Triclinic In3BiTa4O16 from first principles

This crystal was derived from BiTaO4 (P-1) by replacing 75% of the Bi by In in an ordered pattern.

How was it computed?
The geometry is from r2SCAN (500 eV cutoff). Values from the hybrid HSE06 follow a separate relaxation.

Computing times, on virtual CPUs of a shared AMD EPYC server
Method | k-points | One run
r2SCAN | 4×3×3 | 1.9 min on 1 CPU
r2SCAN+D3(BJ)-ATM | 4×3×3 | 60 s on 1 CPU
HSE06 | 3×2×2 | 67 s on 2 CPUs
One run is the wall time to compute the 24-atom cell from scratch, at fixed geometry with those k-points, plus any analysis of its bands, orbitals and charges, which differs between methods. Semilocal runs correct the energies, forces and stresses of HSE06 for a coarse k-mesh, and a single run's time leaves them out.

Spin-orbit coupling is left out of the properties listed below, though the crystal holds Bi. A static permittivity above about 25 can be sensitive to the pseudopotential for Ta. Programs then differ by 10 to 40%, and two that agree can share an error. The HSE06 k-mesh is coarse, which can put its gap about 0.05 eV off.

Where are the atoms?
The crystal is triclinic (P1). Its primitive cell in extended XYZ format, in Å:
24
Lattice="5.2717 0.136 -0.0054 -0.2386 7.5591 0.1239 -0.0544 -1.5319 7.4872" pbc="T T T"
O 4.925 4.918 6.698
O 0.155 1.323 0.739
O 0.236 6.394 2.472
O 4.791 -0.191 5.17
O 0.236 2.05 6.038
O 4.704 4.058 1.633
O 0.407 4.263 4.306
O 4.576 1.85 3.282
O 1.729 4.987 0.589
O 3.036 1.058 7.009
O 2.107 2.906 2.319
O 2.915 3.276 5.322
O 2.24 0.64 4.514
O 2.726 5.505 3.142
O 2.922 0.632 1.501
O 2.098 5.602 6.253
Ta 1.129 4.589 2.588
Ta 3.862 1.552 5.007
Ta 1.186 3.746 6.281
Ta 3.805 2.392 1.26
In 1.191 0.805 2.676
In 3.782 5.42 4.948
In 1.256 -0.149 6.385
Bi 3.732 6.33 1.139

What does the calculation predict?
Method | Band gap (eV) | Formation energy (eV/atom) | Volume per atom (Å³) | Mean static permittivity
r2SCAN | 3.31 | −2.534 | 12.48 | 26.6
HSE06 | 4.15 | −2.354 | 12.46 | n/a

In r2SCAN the gap is indirect; the valence edge is mainly O p; the conduction edge is mainly Ta d and In s.

What is known of its stability?
At 0 K, r2SCAN finds no imaginary vibration at the zone centre.